Relaxed structures: MgZnO2

In MgZnO2, one Zn atom in 8 was replaced by Li, Mn or Ni. All runs used one cell of 32 atoms, in which the atoms and the lattice relaxed.

Li substituting for Zn in MgZnO2 (Pmn21), 1 in 8, relaxed in PBE (VASP):
32
Lattice="5.6775 5.2257 0 -5.6791 5.2275 0 -0.0008 5.2266 6.5614" pbc="T T T"
Mg 2.379 2.615 0.015
Zn -5.186 5.199 0.009
Zn 0.492 5.27 0.029
O 2.404 5.842 0.002
Mg 2.355 7.836 0.009
Zn -0.497 2.651 1.64
Mg 3.321 5.174 1.64
Mg -2.353 5.257 1.64
O -0.468 5.842 1.64
Li -0.532 7.855 1.64
O -2.417 8.447 1.64
O 3.285 8.475 1.64
O -0.472 11.091 1.64
O 0.469 3.242 3.291
Zn 0.492 5.27 3.252
O -3.293 5.845 3.286
O 2.404 5.842 3.278
Mg -3.301 7.842 3.265
Mg 2.355 7.836 3.271
O 0.483 8.458 3.299
Zn 0.492 10.425 3.271
O -0.474 5.847 4.922
Zn -0.49 7.864 4.891
O -2.394 8.453 4.928
O 3.284 8.452 4.914
Mg -2.372 10.444 4.923
Mg 3.306 10.443 4.919
O -0.474 11.074 4.92
Zn -0.491 13.091 4.951
O 0.482 13.685 6.543
O 0.468 8.468 6.551
O -3.293 11.071 6.556

Mn substituting for Zn in MgZnO2 (Pmn21), 1 in 8, spin-polarized, relaxed in PBE (VASP):
32
Lattice="5.687 5.2505 0 -5.6882 5.2518 0 -0.0006 5.2511 6.6114" pbc="T T T"
Mg 2.362 2.622 0
O 0.473 3.235 0.001
O -3.278 5.877 0.003
Zn -0.496 2.642 1.653
Mg -2.375 5.235 1.653
Mg 3.302 5.259 1.653
O -0.48 5.838 1.653
Mn -0.49 7.904 1.653
O -2.442 8.518 1.653
O 3.276 8.489 1.653
O -0.486 11.113 1.653
O 0.473 3.235 3.305
Zn 0.494 5.256 3.31
O -3.278 5.877 3.303
O 2.401 5.878 3.313
Mg -3.326 7.874 3.306
Mg 2.38 7.873 3.317
O 0.504 8.512 3.34
Zn 0.495 10.531 3.312
O -0.482 5.872 4.954
Zn -0.495 7.893 4.959
O -2.401 8.503 4.95
O 3.287 8.502 4.967
Mg -2.371 10.499 4.96
Mg 3.316 10.498 4.957
O -0.483 11.123 4.963
Zn -0.495 13.144 4.958
Zn -5.193 10.532 6.605
Zn 0.494 10.507 6.607
O 2.401 11.129 6.605
Mg 2.379 13.124 6.6
O 0.504 13.763 6.577

Ni substituting for Zn in MgZnO2 (Pmn21), 1 in 8, spin-polarized, relaxed in PBE (VASP):
32
Lattice="5.6949 5.2074 0 -5.715 5.2292 0 -0.01 5.2183 6.5796" pbc="T T T"
Zn -5.216 5.229 0.004
Zn 0.489 5.257 0.007
O 2.407 5.829 0
Mg 2.38 7.82 0.013
O 0.491 8.414 0.027
Zn -0.493 2.625 1.645
Mg -2.373 5.248 1.645
Mg 3.309 5.199 1.645
O -0.483 5.894 1.645
Ni -0.552 7.894 1.645
O -2.482 8.438 1.645
O 3.305 8.458 1.645
O -0.51 11.034 1.645
O 0.464 3.23 3.302
Zn 0.489 5.257 3.282
O -3.309 5.836 3.293
O 2.407 5.829 3.29
Mg -3.369 7.827 3.301
Mg 2.38 7.82 3.277
O 0.491 8.414 3.263
Zn 0.479 10.437 3.286
O -0.49 5.824 4.94
Zn -0.512 7.845 4.913
O -2.423 8.443 4.931
O 3.282 8.433 4.938
Mg -2.393 10.436 4.934
Mg 3.312 10.425 4.935
O -0.5 11.042 4.93
Zn -0.522 13.064 4.956
Mg 2.336 7.816 6.569
O 0.454 8.448 6.567
O -3.319 11.054 6.576
